Hexagonal PbSnP2 from first principles

This crystal was modelled from PbGeSb2 (P3m1; itself made from GaN by substitution) by replacing Ge by Sn, then replacing Sb by P.

VASP relaxed the cell in LDA, with PBE PAW potentials (P, Sn_d, Pb_d), a 450 eV cutoff, Gaussian smearing of 0.1 eV. A copy was also relaxed with the machine-learned potential PET-MAD-S 1.6.

Computing times, on virtual CPUs of a shared server
Method | k-points | One run
LDA (VASP) | 9×9×7 | 37 s on 1 CPU
rSCAN (VASP) | 9×9×7 | 2.5 min on 1 CPU
PET-MAD-S 1.6 | n/a | under 1 s on 1 CPU
One run is the wall time to compute the 4-atom cell from scratch, at fixed geometry with those k-points, plus any analysis of its bands, orbitals and charges, which differs between methods.

A machine-learned potential finds that this structure, once disturbed, distorts and gains at least 60 meV per atom. The density of states is a broadened average over interpolated bands, and can be 20% or more from the value at the Fermi level itself. In a related crystal, the density of states at E_F still moved on a denser k-mesh. The formation energy's elemental references include orthorhombic P. The Fermi velocity is from interpolated bands, which at times puts it 10 to 20% too low.

The crystal is hexagonal (P-6m2). Its primitive cell in JSON:
{"lattice_angstrom": [[4.673, 0.0, 0.0], [-2.3365, 4.0469, 0.0], [0.0, 0.0, 5.5257]], "species": ["Sn", "P", "P", "Pb"], "fractional": [[0.0, 0.0, 0.4375], [0.0, 0.0, 0.9375], [0.6667, 0.3333, 0.4375], [0.6667, 0.3333, 0.9375]]}

Formation energy (eV/atom): LDA gives 0.137, PET-MAD-S 1.6 gives 0.186
Volume per atom (Å³): LDA gives 26.12, PET-MAD-S 1.6 gives 27.48
Density of states at E_F (states/eV per atom): LDA gives 0.21
Mean Fermi velocity (10⁵ m/s): LDA gives 7.0

It has no band gap in LDA.

At 0 K, PET-MAD-S 1.6 finds it unstable against strain. In LDA it is unstable against its elements.